Relaxed structures: Ta3NbCo12

One point defect at a time was put into Ta3NbCo12: Ta vacancy (site 2 of 2); Co-on-Ta antisite (site 2 of 2). The perfect cell has 48 atoms. Its lattice was held, and the atoms relaxed.

Ta3NbCo12 (P-6m2), relaxed in PBEsol:
{"group": "P-6m2", "cell": {"a": 5.102, "c": 8.196}, "sites": [["Co", "3j", 0.3157, 0.1578, 0], ["Co", "3k", 0.316, 0.158, 0.5], ["Co", "6n", 0.1581, 0.3162, 0.2499], ["Nb", "1c", "1/3", "2/3", 0], ["Ta", "1d", "1/3", "2/3", 0.5], ["Ta", "2i", "2/3", "1/3", 0.25]]}

A neutral Ta vacancy (site 2 of 2) in Ta3NbCo12 (P-6m2), 48-atom cell, spin-polarized, relaxed in PBEsol:
{"group": "P-62m", "cell": {"a": 8.837, "c": 8.196}, "sites": [["Co", "3f", 0, 0.5105, 0], ["Co", "3g", 0, 0.512, 0.5], ["Co", "6i", 0, 0.8362, 0.2581], ["Co", "6j", 0.1563, 0.8259, 0], ["Co", "6k", 0.1559, 0.8297, 0.5], ["Co", "12l", 0.1575, 0.6681, 0.2505], ["Nb", "1a", 0, 0, 0], ["Nb", "2c", "1/3", "2/3", 0], ["Ta", "2d", "1/3", "2/3", 0.5], ["Ta", "6i", 0, 0.3363, 0.2499]]}

A neutral Co-on-Ta antisite (site 2 of 2) in Ta3NbCo12 (P-6m2), 48-atom cell, spin-polarized, relaxed in PBEsol:
{"group": "P-62m", "cell": {"a": 8.837, "c": 8.196}, "sites": [["Co", "1b", 0, 0, 0.5], ["Co", "3f", 0, 0.51, 0], ["Co", "3g", 0, 0.511, 0.5], ["Co", "6i", 0, 0.8338, 0.2563], ["Co", "6j", 0.1566, 0.8252, 0], ["Co", "6k", 0.1556, 0.8297, 0.5], ["Co", "12l", 0.1577, 0.669, 0.2511], ["Nb", "1a", 0, 0, 0], ["Nb", "2c", "1/3", "2/3", 0], ["Ta", "2d", "1/3", "2/3", 0.5], ["Ta", "6i", 0, 0.3363, 0.2487]]}
